Computed properties of AgIr (P4/nmm)

AgIr was built from Ir (Fm-3m) by making a 2 + 2 superlattice of Ir and Ag (001) planes.

How was it computed?
We optimised the atoms and lattice with plane-wave PBE in VASP, keeping the symmetry.

Computing times, on virtual CPUs of a shared server
Method | k-points | One run
PBE (VASP) | 14×14×5 | 70 s on 1 CPU
One run is the wall time to compute the 4-atom cell from scratch, at fixed geometry with those k-points, plus any analysis of its bands, orbitals and charges, which differs between methods.

The plasma energy is the unscreened one, from the bands' slopes on the Fermi surface, which was sampled on a fine grid of its own, and not on the k-mesh. It is not the plasmon's energy, which is shifted by transitions between bands. Among metals that have been measured, Drude fits to optical data mostly come within 10% of such values for simple and noble metals. They are up to about 40% lower for transition metals and their compounds, and lower still for strongly correlated ones. The mean over directions is a root mean square. Spin-orbit coupling can matter with Ir: in tests on metals with 5d elements, it lowered the plasma energy by 5% typically and 17% at most. The product ρλ of resistivity and mean free path follows from the Fermi surface alone, which was sampled on a fine grid of its own, and not on the k-mesh. It assumes one mean free path λ for all electrons, and gives neither ρ nor λ by itself. The smaller it is, the less resistivity a thin film's or wire's surfaces add. As a guide to real films it is rough: among metals that have been measured, fits to resistivity against thickness match it for some, and are larger for most, at times tenfold. The mean over directions is a harmonic one, and can be far from the value in any one direction: here the values in the basal plane and along c differ by a factor of up to 1.9. Spin-orbit coupling can matter with Ir: in tests on W and Pt, it raised ρλ by 10 to 25%.

What does the calculation predict?
Property | PBE
Formation energy (eV/atom) | 0.189
Volume per atom (Å³) | 16.08
Drude plasma energy (mean over directions), in eV | 4.82
Resistivity times mean free path, ρλ (mean over directions), in 10⁻¹⁶ Ω m² | 12.24

It has no band gap in PBE, and the states at the Fermi level are mainly Ir d.

What is known of its stability?
At 0 K, PBE finds no imaginary vibration at the zone centre. In PBE it is unstable against its elements.

Where are the atoms?
The crystal is tetragonal (P4/nmm). Its primitive cell in extended XYZ format, in Å:
4
Lattice="2.7866 0 0 0 2.7866 0 0 0 8.2824" pbc="T T T"
Ag 0 0 8.209
Ag 1.393 1.393 2.144
Ir 0 0 4.304
Ir 1.393 1.393 6.049